Relaxed structures: Cr2Ti3NbN6

In Cr2Ti3NbN6, one Nb atom in 4 was replaced by Mo or Bi. All runs used one cell of 48 atoms, in which the atoms and the lattice relaxed.

Cr2Ti3NbN6 (P3m1), spin-polarized, relaxed in r2SCAN:
{"group": "P3m1", "cell": {"a": 3.002, "c": 14.64}, "sites": [["Cr", "1c", "2/3", "1/3", 0.3276], ["Cr", "1c", "2/3", "1/3", 0.8358], ["N", "1a", 0, 0, 0.2486], ["N", "1a", 0, 0, 0.7561], ["N", "1b", "1/3", "2/3", 0.4068], ["N", "1b", "1/3", "2/3", 0.9149], ["N", "1c", "2/3", "1/3", 0.0815], ["N", "1c", "2/3", "1/3", 0.5934], ["Nb", "1a", 0, 0, 0.5023], ["Ti", "1a", 0, 0, 0.0001], ["Ti", "1b", "1/3", "2/3", 0.1628], ["Ti", "1b", "1/3", "2/3", 0.6702]]}

Cr2Ti3NbN6 (P3m1), spin-polarized, relaxed in PBEsol:
{"group": "P3m1", "cell": {"a": 2.986, "c": 14.297}, "sites": [["Cr", "1c", "2/3", "1/3", 0.3268], ["Cr", "1c", "2/3", "1/3", 0.8363], ["N", "1a", 0, 0, 0.2506], ["N", "1a", 0, 0, 0.758], ["N", "1b", "1/3", "2/3", 0.4048], ["N", "1b", "1/3", "2/3", 0.9134], ["N", "1c", "2/3", "1/3", 0.0816], ["N", "1c", "2/3", "1/3", 0.5921], ["Nb", "1a", 0, 0, 0.4994], ["Ti", "1a", 0, 0, 0.9963], ["Ti", "1b", "1/3", "2/3", 0.1668], ["Ti", "1b", "1/3", "2/3", 0.6738]]}

Cr2Ti3NbN6 (P3m1), spin-polarized, relaxed in r2SCAN+rVV10:
{"group": "P3m1", "cell": {"a": 2.996, "c": 14.607}, "sites": [["Cr", "1b", "1/3", "2/3", 0.1643], ["Cr", "1b", "1/3", "2/3", 0.6725], ["N", "1a", 0, 0, 0.2437], ["N", "1a", 0, 0, 0.7514], ["N", "1b", "1/3", "2/3", 0.4066], ["N", "1b", "1/3", "2/3", 0.9185], ["N", "1c", "2/3", "1/3", 0.0852], ["N", "1c", "2/3", "1/3", 0.5934], ["Nb", "1a", 0, 0, 0.4978], ["Ti", "1a", 0, 0, 0], ["Ti", "1c", "2/3", "1/3", 0.3295], ["Ti", "1c", "2/3", "1/3", 0.8371]]}

Mo substituting for Nb in Cr2Ti3NbN6 (P3m1), 1 in 4, spin-polarized, relaxed in r2SCAN:
{"group": "P3m1", "cell": {"a": 6.002, "c": 14.619}, "sites": [["Cr", "1c", "2/3", "1/3", 0.1655], ["Cr", "1c", "2/3", "1/3", 0.6735], ["Cr", "3d", 0.1666, 0.3333, 0.1642], ["Cr", "3d", 0.1669, 0.3338, 0.6718], ["Mo", "1a", 0, 0, 0.4911], ["N", "1a", 0, 0, 0.2464], ["N", "1a", 0, 0, 0.752], ["N", "1b", "1/3", "2/3", 0.0856], ["N", "1b", "1/3", "2/3", 0.589], ["N", "1c", "2/3", "1/3", 0.4011], ["N", "1c", "2/3", "1/3", 0.9185], ["N", "3d", 0.0009, 0.5005, 0.244], ["N", "3d", 0.167, 0.3339, 0.9185], ["N", "3d", 0.1735, 0.347, 0.4089], ["N", "3d", 0.3271, 0.1636, 0.5932], ["N", "3d", 0.3331, 0.1665, 0.0855], ["N", "3d", 0.5006, 0.0012, 0.7509], ["Nb", "3d", 0.5119, 0.0238, 0.4992], ["Ti", "1a", 0, 0, 0.9999], ["Ti", "1b", "1/3", "2/3", 0.3223], ["Ti", "1b", "1/3", "2/3", 0.8369], ["Ti", "3d", 0.3296, 0.1648, 0.333], ["Ti", "3d", 0.3328, 0.1664, 0.8371], ["Ti", "3d", 0.5002, 0.0005, 0.9999]]}

Mo substituting for Nb in Cr2Ti3NbN6 (P3m1), 1 in 4, spin-polarized, relaxed in PBEsol:
{"group": "P3m1", "cell": {"a": 5.969, "c": 14.269}, "sites": [["Cr", "1c", "2/3", "1/3", 0.1623], ["Cr", "1c", "2/3", "1/3", 0.6729], ["Cr", "3d", 0.1665, 0.333, 0.163], ["Cr", "3d", 0.1672, 0.3343, 0.6755], ["Mo", "1a", 0, 0, 0.4928], ["N", "1a", 0, 0, 0.2437], ["N", "1a", 0, 0, 0.7498], ["N", "1b", "1/3", "2/3", 0.0872], ["N", "1b", "1/3", "2/3", 0.5921], ["N", "1c", "2/3", "1/3", 0.4055], ["N", "1c", "2/3", "1/3", 0.9188], ["N", "3d", 0.1668, 0.3336, 0.9184], ["N", "3d", 0.1726, 0.3451, 0.4088], ["N", "3d", 0.3224, 0.1612, 0.594], ["N", "3d", 0.3328, 0.1664, 0.0869], ["N", "3d", 0.5011, 0.0022, 0.2423], ["N", "3d", 0.5013, 0.0025, 0.7485], ["Nb", "3d", 0.506, 0.012, 0.5015], ["Ti", "1a", 0, 0, 0.0047], ["Ti", "1b", "1/3", "2/3", 0.319], ["Ti", "1b", "1/3", "2/3", 0.8324], ["Ti", "3d", 0.0007, 0.5003, 0.0047], ["Ti", "3d", 0.33, 0.165, 0.3304], ["Ti", "3d", 0.3338, 0.1669, 0.8323]]}

Mo substituting for Nb in Cr2Ti3NbN6 (P3m1), 1 in 4, spin-polarized, relaxed in r2SCAN+rVV10:
{"group": "P3m1", "cell": {"a": 5.99, "c": 14.587}, "sites": [["Cr", "1c", "2/3", "1/3", 0.1654], ["Cr", "1c", "2/3", "1/3", 0.6732], ["Cr", "3d", 0.1666, 0.3332, 0.1643], ["Cr", "3d", 0.1669, 0.3337, 0.6719], ["Mo", "1a", 0, 0, 0.4912], ["N", "1a", 0, 0, 0.2462], ["N", "1a", 0, 0, 0.752], ["N", "1b", "1/3", "2/3", 0.0856], ["N", "1b", "1/3", "2/3", 0.589], ["N", "1c", "2/3", "1/3", 0.4011], ["N", "1c", "2/3", "1/3", 0.9185], ["N", "3d", 0.0006, 0.5003, 0.2439], ["N", "3d", 0.167, 0.3339, 0.9185], ["N", "3d", 0.1735, 0.3471, 0.4088], ["N", "3d", 0.3268, 0.1634, 0.5934], ["N", "3d", 0.3331, 0.1665, 0.0855], ["N", "3d", 0.5006, 0.0012, 0.7509], ["Nb", "3d", 0.5117, 0.0235, 0.4992], ["Ti", "1a", 0, 0, 0.0001], ["Ti", "1b", "1/3", "2/3", 0.3223], ["Ti", "1b", "1/3", "2/3", 0.8367], ["Ti", "3d", 0.3298, 0.1649, 0.3328], ["Ti", "3d", 0.3329, 0.1665, 0.837], ["Ti", "3d", 0.5002, 0.0004, 0.0001]]}

Bi substituting for Nb in Cr2Ti3NbN6 (P3m1), 1 in 4, spin-polarized, relaxed in r2SCAN:
{"group": "P3m1", "cell": {"a": 6.031, "c": 14.846}, "sites": [["Bi", "1a", 0, 0, 0.5017], ["Cr", "1c", "2/3", "1/3", 0.1632], ["Cr", "1c", "2/3", "1/3", 0.6771], ["Cr", "3d", 0.1668, 0.3336, 0.1625], ["Cr", "3d", 0.1686, 0.3373, 0.6764], ["N", "1a", 0, 0, 0.2403], ["N", "1a", 0, 0, 0.755], ["N", "1b", "1/3", "2/3", 0.0837], ["N", "1b", "1/3", "2/3", 0.5905], ["N", "1c", "2/3", "1/3", 0.3974], ["N", "1c", "2/3", "1/3", 0.9198], ["N", "3d", 0.0001, 0.5001, 0.2385], ["N", "3d", 0.0045, 0.5022, 0.7573], ["N", "3d", 0.1662, 0.3325, 0.9202], ["N", "3d", 0.1745, 0.349, 0.4005], ["N", "3d", 0.3333, 0.1666, 0.0836], ["N", "3d", 0.3482, 0.1741, 0.6056], ["Nb", "3d", 0.5159, 0.0318, 0.4999], ["Ti", "1a", 0, 0, 0], ["Ti", "1b", "1/3", "2/3", 0.3203], ["Ti", "1b", "1/3", "2/3", 0.8407], ["Ti", "3d", 0.3338, 0.1669, 0.8393], ["Ti", "3d", 0.3376, 0.1688, 0.3196], ["Ti", "3d", 0.5004, 0.0008, 0.0001]]}

Bi substituting for Nb in Cr2Ti3NbN6 (P3m1), 1 in 4, spin-polarized, relaxed in PBEsol:
{"group": "P3m1", "cell": {"a": 6.004, "c": 14.458}, "sites": [["Bi", "1a", 0, 0, 0.4998], ["Cr", "1c", "2/3", "1/3", 0.166], ["Cr", "1c", "2/3", "1/3", 0.6619], ["Cr", "3d", 0.1666, 0.3332, 0.1629], ["Cr", "3d", 0.1694, 0.3388, 0.6798], ["N", "1a", 0, 0, 0.2395], ["N", "1a", 0, 0, 0.7526], ["N", "1b", "1/3", "2/3", 0.0852], ["N", "1b", "1/3", "2/3", 0.5926], ["N", "1c", "2/3", "1/3", 0.4016], ["N", "1c", "2/3", "1/3", 0.9199], ["N", "3d", 0.1664, 0.3328, 0.9199], ["N", "3d", 0.1771, 0.3542, 0.4009], ["N", "3d", 0.3336, 0.1668, 0.0849], ["N", "3d", 0.3433, 0.1716, 0.6074], ["N", "3d", 0.5003, 0.0005, 0.2366], ["N", "3d", 0.5003, 0.0006, 0.7544], ["Nb", "3d", 0.5108, 0.0215, 0.5036], ["Ti", "1a", 0, 0, 0.0026], ["Ti", "1b", "1/3", "2/3", 0.315], ["Ti", "1b", "1/3", "2/3", 0.8378], ["Ti", "3d", 0.0007, 0.5004, 0.0035], ["Ti", "3d", 0.334, 0.167, 0.8354], ["Ti", "3d", 0.3414, 0.1707, 0.3192]]}

Bi substituting for Nb in Cr2Ti3NbN6 (P3m1), 1 in 4, spin-polarized, relaxed in r2SCAN+rVV10:
{"group": "P3m1", "cell": {"a": 6.019, "c": 14.81}, "sites": [["Bi", "1a", 0, 0, 0.5019], ["Cr", "1c", "2/3", "1/3", 0.1632], ["Cr", "1c", "2/3", "1/3", 0.6771], ["Cr", "3d", 0.1668, 0.3336, 0.1625], ["Cr", "3d", 0.1686, 0.3371, 0.6765], ["N", "1a", 0, 0, 0.2403], ["N", "1a", 0, 0, 0.7549], ["N", "1b", "1/3", "2/3", 0.0838], ["N", "1b", "1/3", "2/3", 0.5904], ["N", "1c", "2/3", "1/3", 0.3974], ["N", "1c", "2/3", "1/3", 0.9199], ["N", "3d", 0.0001, 0.5001, 0.2384], ["N", "3d", 0.0045, 0.5023, 0.7571], ["N", "3d", 0.1662, 0.3325, 0.9202], ["N", "3d", 0.1745, 0.349, 0.4005], ["N", "3d", 0.3331, 0.1665, 0.0837], ["N", "3d", 0.348, 0.174, 0.6056], ["Nb", "3d", 0.5154, 0.0309, 0.4999], ["Ti", "1a", 0, 0, 0.9998], ["Ti", "1b", "1/3", "2/3", 0.32], ["Ti", "1b", "1/3", "2/3", 0.8408], ["Ti", "3d", 0.334, 0.167, 0.8391], ["Ti", "3d", 0.3375, 0.1687, 0.3197], ["Ti", "3d", 0.5004, 0.0008, 0.0003]]}
